Orthorhombic Sc2AlN3 from first principles

This crystal was modelled from In2AlN3 (Imm2; itself made from InN by substitution) by replacing In by Sc.

Method
PBEsol: plane-wave DFT (VASP), gave the structure
PET-OMat-S: machine-learned potential, relaxed for itself
LAK: meta-GGA DFT (VASP), at the PBEsol geometry

Computing times, on virtual CPUs of a shared server
Method | k-points | One run
PBEsol (VASP) | 8×8×8 | 65 s on 1 CPU
LAK (VASP) | 8×8×8 | 4.5 min on 1 CPU
PET-OMat-S | n/a | under 1 s on 1 CPU
One run is the wall time to compute the 6-atom cell from scratch, at fixed geometry with those k-points, plus any analysis of its bands, orbitals and charges, which differs between methods.

In PBEsol, the valence edge lies off the points of symmetry and was only roughly located, which at times puts the hole mass 10% or more off.

Properties
Property | Method and value
Band gap (eV) | PBEsol gives 2.29, LAK gives 3.00
Formation energy (eV/atom) | PBEsol gives −1.576, PET-OMat-S gives −1.523
Volume per atom (Å³) | PBEsol gives 12.93, PET-OMat-S gives 13.24
Mean static permittivity | PBEsol gives 11.8
Bulk modulus (GPa) | PBEsol gives 162, PET-OMat-S gives 150
Harmonic-mean electron mass (m_e) | PBEsol gives 0.909
Harmonic-mean hole mass (m_e) | PBEsol gives 2.06, LAK gives 2.09
Mean electronic permittivity | PBEsol gives 6.26
Shear modulus (GPa) | PBEsol gives 53, PET-OMat-S gives 59
Debye temperature from elasticity (K) | PBEsol gives 564, PET-OMat-S gives 592

In PBEsol the gap is indirect; the valence edge is mainly N p.

Stability
At 0 K, PBEsol finds no imaginary vibration at the zone centre.

Structure
data_Sc2AlN3
_symmetry_space_group_name_H-M 'Imm2'
_symmetry_Int_Tables_number 44
_cell_length_a 3.301
_cell_length_b 10.018
_cell_length_c 4.691
_cell_angle_alpha 90
_cell_angle_beta 90
_cell_angle_gamma 90
loop_
_atom_site_label
_atom_site_fract_x
_atom_site_fract_y
_atom_site_fract_z
N1 0 0.5 0.2798
N2 0 0.1572 0.2337
Al1 0 0 0.0017
Sc1 0 0.3357 0.0006

Sc has 4 N at 2.07 to 2.10 Å; Al has 4 N at 1.91 to 1.95 Å.